Relaxed structures: MnNiN2

In MnNiN2, every Ni atom was replaced by Co or Pd. Each began in the structure of MnNiN2, and the atoms and the lattice relaxed within its symmetry.

MnNiN2 (I-42d), relaxed in PBEsol (Quantum ESPRESSO):
{"group": "I-42d", "cell": {"a": 4.251, "c": 8.423}, "sites": [["Mn", "4b", 0, 0, 0.5], ["N", "8d", 0.227, 0.75, 0.625], ["Ni", "4a", 0, 0, 0]]}

MnCoN2 (I-42d), relaxed in PBEsol (Quantum ESPRESSO):
{"group": "I-42d", "cell": {"a": 4.191, "c": 8.427}, "sites": [["Co", "4a", 0, 0, 0], ["Mn", "4b", 0, 0, 0.5], ["N", "8d", 0.2401, 0.75, 0.625]]}

MnPdN2 (I-42d), relaxed in PBEsol (Quantum ESPRESSO):
{"group": "I-42d", "cell": {"a": 4.526, "c": 8.498}, "sites": [["Mn", "4b", 0, 0, 0.5], ["N", "8d", 0.1867, 0.75, 0.625], ["Pd", "4a", 0, 0, 0]]}

MnPdN2 (I-42d), held on the lattice of MnNiN2, relaxed in r2SCAN (VASP):
{"group": "I-42d", "cell": {"a": 4.28, "c": 8.443}, "sites": [["Mn", "4b", 0, 0, 0.5], ["N", "8d", 0.1921, 0.75, 0.625], ["Pd", "4a", 0, 0, 0]]}

MnPdN2 (I-42d), held on the lattice of MnNiN2, relaxed in PBEsol (Quantum ESPRESSO):
{"group": "I-42d", "cell": {"a": 4.251, "c": 8.423}, "sites": [["Mn", "4b", 0, 0, 0.5], ["N", "8d", 0.1931, 0.75, 0.625], ["Pd", "4a", 0, 0, 0]]}
